Relaxed structures: Ir3PtNi4Si8

One point defect at a time was put into Ir3PtNi4Si8: Si vacancy (site 6 of 8); Ni vacancy (site 4 of 4); Ir vacancy (next to 4 Ir and 6 Si). The perfect cell has 32 atoms. Its lattice was held, and the atoms relaxed.

Ir3PtNi4Si8 (Pm), relaxed in r2SCAN:
{"group": "Pm", "cell": {"a": 5.352, "b": 3.387, "c": 11.678, "beta": 90.11}, "sites": [["Ir", "1a", 0.0026, 0, 0.591], ["Ir", "1a", 0.5023, 0, 0.6422], ["Ir", "1b", 0.5012, 0.5, 0.8563], ["Ni", "1a", 0.0031, 0, 0.1049], ["Ni", "1a", 0.5046, 0, 0.162], ["Ni", "1b", 0.495, 0.5, 0.3384], ["Ni", "1b", 0.9957, 0.5, 0.3954], ["Pt", "1b", 0.0008, 0.5, 0.9107], ["Si", "1a", 0.1791, 0, 0.2895], ["Si", "1a", 0.1862, 0, 0.7853], ["Si", "1a", 0.6704, 0, 0.9776], ["Si", "1a", 0.6786, 0, 0.4478], ["Si", "1b", 0.3212, 0.5, 0.5241], ["Si", "1b", 0.3249, 0.5, 0.0546], ["Si", "1b", 0.8136, 0.5, 0.7078], ["Si", "1b", 0.8209, 0.5, 0.2123]]}

Ir3PtNi4Si8 (Pm), relaxed in PBEsol:
{"group": "Pm", "cell": {"a": 5.34, "b": 3.379, "c": 11.619, "beta": 90.09}, "sites": [["Ir", "1a", 0.0048, 0, 0.5899], ["Ir", "1a", 0.5044, 0, 0.6424], ["Ir", "1b", 0.4991, 0.5, 0.856], ["Ni", "1a", 0.0057, 0, 0.1042], ["Ni", "1a", 0.5066, 0, 0.1632], ["Ni", "1b", 0.4928, 0.5, 0.3373], ["Ni", "1b", 0.9928, 0.5, 0.396], ["Pt", "1b", 0.9986, 0.5, 0.9117], ["Si", "1a", 0.1798, 0, 0.2907], ["Si", "1a", 0.1861, 0, 0.7857], ["Si", "1a", 0.6706, 0, 0.9779], ["Si", "1a", 0.6794, 0, 0.4462], ["Si", "1b", 0.3213, 0.5, 0.5236], ["Si", "1b", 0.3236, 0.5, 0.0562], ["Si", "1b", 0.8139, 0.5, 0.7077], ["Si", "1b", 0.8204, 0.5, 0.2113]]}

A neutral Si vacancy (site 6 of 8) in Ir3PtNi4Si8 (Pm), 32-atom cell, relaxed in r2SCAN:
31
Lattice="-5.3522 3.3875 -0.005 5.3522 3.3875 0.005 -0.0108 3.3875 -11.6776" pbc="T T T"
Si 3.617 6.775 -11.494
Si -1.824 6.775 -11.362
Pt -0.004 5.059 -10.623
Pt -0.004 8.491 -10.623
Ir -2.684 4.976 -10.017
Ir 2.668 5.186 -10.012
Si 1.034 3.387 -9.173
Si 0.945 6.775 -9.157
Si -1.016 5.061 -8.27
Si -1.016 8.489 -8.27
Ir -2.669 6.775 -7.488
Ir 2.666 6.775 -7.47
Ir 0.022 3.387 -6.887
Ir -0.017 6.775 -6.935
Si -3.646 5.087 -6.069
Si 1.707 5.076 -6.064
Si -1.672 3.387 -5.243
Si -1.748 6.775 -5.151
Ni -0.091 1.646 -4.642
Ni -0.091 5.129 -4.642
Ni -2.67 4.963 -3.961
Ni 2.683 5.2 -3.956
Si 0.959 6.775 -3.402
Si -0.915 1.712 -2.499
Si -0.915 5.063 -2.499
Ni -2.656 3.387 -1.854
Ni 2.763 3.387 -1.901
Ni -0.06 3.387 -1.184
Ni 0.076 6.775 -1.222
Si 1.712 1.75 -0.687
Si 1.712 5.025 -0.687

A neutral Si vacancy (site 6 of 8) in Ir3PtNi4Si8 (Pm), 32-atom cell, relaxed in PBEsol:
31
Lattice="-5.3403 3.3788 -0.0044 5.3403 3.3788 0.0044 -0.0095 3.3788 -11.6189" pbc="T T T"
Si 3.614 6.758 -11.457
Si -1.824 6.758 -11.298
Pt -0.015 5.043 -10.582
Pt -0.015 8.472 -10.582
Ir -2.689 4.95 -9.962
Ir 2.652 5.187 -9.958
Si 1.042 3.379 -9.137
Si 0.937 6.758 -9.112
Si -1.01 5.046 -8.226
Si -1.01 8.47 -8.226
Ir -2.645 6.758 -7.458
Ir 2.671 6.758 -7.433
Ir -0.002 6.758 -6.877
Ir 0.036 3.379 -6.844
Si -3.633 5.077 -6.035
Si 1.708 5.06 -6.031
Si -1.674 3.379 -5.195
Si -1.725 6.758 -5.103
Ni -0.088 1.677 -4.615
Ni -0.088 5.081 -4.615
Ni -2.682 4.972 -3.925
Ni 2.658 5.164 -3.92
Si 0.958 6.758 -3.407
Si -0.919 1.71 -2.476
Si -0.919 5.048 -2.476
Ni -2.643 3.379 -1.855
Ni 2.755 3.379 -1.927
Ni -0.052 3.379 -1.17
Ni 0.092 6.758 -1.214
Si 1.7 1.751 -0.705
Si 1.7 5.007 -0.705

A neutral Ni vacancy (site 4 of 4) in Ir3PtNi4Si8 (Pm), 32-atom cell, relaxed in r2SCAN:
31
Lattice="-5.3522 3.3875 -0.005 5.3522 3.3875 0.005 -0.0108 3.3875 -11.6776" pbc="T T T"
Si -1.77 6.77 -11.432
Si 3.582 6.78 -11.427
Pt 0 5.081 -10.611
Pt -0.008 8.469 -10.641
Ir -2.68 5.081 -10.02
Ir 2.675 5.081 -9.992
Si 0.993 3.362 -9.159
Si 0.993 6.801 -9.159
Si -0.97 5.081 -8.257
Si -1.079 8.469 -8.228
Ir -2.672 6.681 -7.486
Ir 2.681 6.869 -7.481
Ir 0.011 3.337 -6.869
Ir 0.011 6.825 -6.869
Si 1.736 5.081 -6.161
Si -3.718 5.081 -5.969
Si -1.719 3.378 -5.205
Si -1.719 6.785 -5.205
Ni 0.002 5.081 -4.594
Ni 2.612 5.081 -3.965
Ni -2.681 5.081 -3.928
Si 0.965 3.305 -3.435
Si 0.965 6.857 -3.435
Si -0.932 1.694 -2.641
Si -0.94 5.081 -2.445
Ni -2.654 3.386 -1.906
Ni 2.698 3.389 -1.901
Ni 0.013 3.341 -1.248
Ni 0.013 6.822 -1.248
Si 1.716 5.081 -0.668
Si 1.746 1.694 -0.633

A neutral Ni vacancy (site 4 of 4) in Ir3PtNi4Si8 (Pm), 32-atom cell, relaxed in PBEsol:
31
Lattice="-5.3403 3.3788 -0.0044 5.3403 3.3788 0.0044 -0.0095 3.3788 -11.6189" pbc="T T T"
Si -1.764 6.751 -11.38
Si 3.576 6.764 -11.375
Pt -0.008 5.068 -10.567
Pt -0.02 8.447 -10.603
Ir -2.683 5.068 -9.967
Ir 2.658 5.068 -9.938
Si 0.992 3.35 -9.116
Si 0.992 6.787 -9.116
Si -0.954 5.068 -8.213
Si -1.09 8.447 -8.18
Ir -2.655 6.648 -7.445
Ir 2.685 6.867 -7.44
Ir 0.022 3.316 -6.818
Ir 0.022 6.82 -6.818
Si 1.731 5.068 -6.138
Si -3.715 5.068 -5.911
Si -1.701 3.357 -5.153
Si -1.701 6.779 -5.153
Ni -0.011 5.068 -4.581
Ni -2.668 5.068 -3.891
Ni 2.58 5.068 -3.935
Si 0.958 3.284 -3.446
Si 0.958 6.853 -3.446
Si -0.941 1.689 -2.626
Si -0.931 5.068 -2.416
Ni -2.639 3.375 -1.912
Ni 2.701 3.383 -1.908
Ni 0.027 3.322 -1.238
Ni 0.027 6.814 -1.238
Si 1.74 1.689 -0.65
Si 1.701 5.068 -0.686

A neutral Ir vacancy (next to 4 Ir and 6 Si) in Ir3PtNi4Si8 (Pm), 32-atom cell, relaxed in r2SCAN:
31
Lattice="-5.3522 3.3875 -0.005 5.3522 3.3875 0.005 -0.0108 3.3875 -11.6776" pbc="T T T"
Si -1.715 6.775 -11.453
Si 3.554 6.775 -11.334
Pt -0.008 5.036 -10.618
Pt -0.008 8.514 -10.618
Ir 2.666 4.964 -9.954
Ir -2.686 5.198 -9.959
Si 1.007 6.775 -9.208
Si 1.068 3.387 -9.023
Si -1.054 5.117 -8.232
Si -1.054 8.433 -8.232
Ir 2.684 6.775 -7.526
Ir 0.103 3.387 -6.861
Ir -0.071 6.775 -6.916
Si 1.698 5.032 -6.173
Si -3.654 5.13 -6.178
Si -1.698 6.775 -5.258
Si -1.73 3.387 -5.235
Ni -0.026 1.706 -4.629
Ni -0.026 5.069 -4.629
Ni -2.708 5.103 -4.005
Ni 2.644 5.059 -4
Si 0.965 3.387 -3.374
Si 0.955 6.775 -3.421
Si -0.973 1.683 -2.498
Si -0.973 5.092 -2.498
Ni -2.657 3.387 -1.928
Ni 2.696 3.387 -1.86
Ni 0.033 3.387 -1.239
Ni -0.001 6.775 -1.231
Si 1.728 1.664 -0.625
Si 1.728 5.11 -0.625

A neutral Ir vacancy (next to 4 Ir and 6 Si) in Ir3PtNi4Si8 (Pm), 32-atom cell, relaxed in PBEsol:
31
Lattice="-5.3403 3.3788 -0.0044 5.3403 3.3788 0.0044 -0.0095 3.3788 -11.6189" pbc="T T T"
Si -1.7 6.758 -11.4
Si 3.544 6.758 -11.277
Pt -0.015 5.018 -10.574
Pt -0.015 8.497 -10.574
Ir 2.653 4.946 -9.9
Ir -2.688 5.19 -9.905
Si 1.002 6.758 -9.169
Si 1.064 3.379 -8.967
Si -1.057 5.113 -8.182
Si -1.057 8.403 -8.182
Ir 2.684 6.758 -7.495
Ir -0.052 6.758 -6.865
Ir 0.093 3.379 -6.814
Si -3.634 5.127 -6.152
Si 1.706 5.01 -6.148
Si -1.728 3.379 -5.186
Si -1.694 6.758 -5.217
Ni -0.035 1.701 -4.616
Ni -0.035 5.057 -4.616
Ni 2.628 5.044 -3.964
Ni -2.713 5.092 -3.969
Si 0.967 3.379 -3.374
Si 0.96 6.758 -3.419
Si -0.971 1.679 -2.475
Si -0.971 5.079 -2.475
Ni -2.637 3.379 -1.932
Ni 2.702 3.379 -1.864
Ni 0.054 3.379 -1.226
Ni 0.01 6.758 -1.218
Si 1.719 1.658 -0.642
Si 1.719 5.1 -0.642
